AgCu2Al3 (P2/m)

The starting structure is that of Cu (Fm-3m), with 1/2 of the Cu replaced by Al and 1/6 of the Cu replaced by Ag in one ordered arrangement.

How was it computed?
r2SCAN: meta-GGA DFT (VASP), gave the structure
PBEsol: plane-wave DFT (VASP), relaxed for itself
PET-OMAD-S: machine-learned potential, relaxed for itself

Computing times, on virtual CPUs of a shared Intel Xeon server
Method | k-points | One run
r2SCAN (VASP) | 8×13×6 | not given
r2SCAN (GPAW) | 8×13×6 | 2.2 min on 8 CPUs
PBEsol (VASP) | 8×13×6 | not given
PET-OMAD-S | n/a | under 1 s on 1 CPU
One run is the wall time to compute the 6-atom cell from scratch, at fixed geometry with those k-points, plus any analysis of its bands, orbitals and charges, which differs between methods.

The density of states is a broadened average over interpolated bands, and can be 20% or more from the value at the Fermi level itself.

Where are the atoms?
The crystal is monoclinic (P2/m). Its primitive cell in extended XYZ format, in Å:
6
Lattice="4.4917 0 0.0062 0 2.8204 0 0.0096 0 6.7533" pbc="T T T"
Al 3.634 0 5.718
Al 0.867 0 1.042
Al 0.005 1.41 3.377
Cu 1.401 1.41 5.689
Cu 3.1 1.41 1.07
Ag 2.251 0 3.38

What does the calculation predict?
Formation energy (eV/atom): r2SCAN gives −0.079, PBEsol gives −0.101, PET-OMAD-S gives −0.122
Volume per atom (Å³): r2SCAN gives 14.26, PBEsol gives 14.22, PET-OMAD-S gives 14.16
Bulk modulus (GPa): PBEsol gives 115, PET-OMAD-S gives 114
Density of states at E_F (states/eV per atom): r2SCAN gives 0.29, PBEsol gives 0.31
Highest phonon at Γ (cm⁻¹): PBEsol gives 327, PET-OMAD-S gives 320

It has no band gap in r2SCAN. The force field EAM disagrees on the volume per atom, giving 15.31 Å³.

What is known of its stability?
At 0 K, PBEsol finds no imaginary vibration at the zone centre.